Orthorhombic TiW2CN2 from first principles

This crystal was modelled from VW2CN2 (Amm2; itself made from WN by substitution) by replacing V by Ti.

PBEsol: plane-wave DFT (VASP), gave the structure
PET-OMat-S: machine-learned potential, relaxed for itself

Computing times, on virtual CPUs of a shared server
Method | k-points | One run
PBEsol (VASP) | 14×14×14 | 3.4 min on 2 CPUs
r2SCAN (VASP) | 14×14×14 | 3 min on 12 CPUs
PET-OMat-S | n/a | under 1 s on 1 CPU
One run is the wall time to compute the 6-atom cell from scratch, at fixed geometry with those k-points, plus any analysis of its bands, orbitals and charges, which differs between methods.

The formation energy's elemental references include diamond-cubic C.

data_TiW2CN2
_symmetry_space_group_name_H-M 'Amm2'
_symmetry_Int_Tables_number 38
_cell_length_a 2.802
_cell_length_b 2.884
_cell_length_c 14.886
_cell_angle_alpha 90
_cell_angle_beta 90
_cell_angle_gamma 90
loop_
_atom_site_label
_atom_site_fract_x
_atom_site_fract_y
_atom_site_fract_z
C1 0 0 0.2257
N1 0 0 0.555
N2 0 0 0.888
Ti1 0.5 0 0.6677
W1 0.5 0 0.9989
W2 0.5 0 0.3313

Method | Formation energy (eV/atom) | Volume per atom (Å³) | Bulk modulus (GPa)
PBEsol | −0.666 | 10.02 | n/a
PET-OMat-S | −0.519 | 10.30 | 319

It has no band gap in PBEsol, and the states at the Fermi level are mainly W d and Ti d. Local-orbital LDA in the program SIESTA disagrees on the formation energy, giving −0.972 eV/atom.

At 0 K, PET-OMat-S finds no imaginary vibration in a supercell of 24 atoms.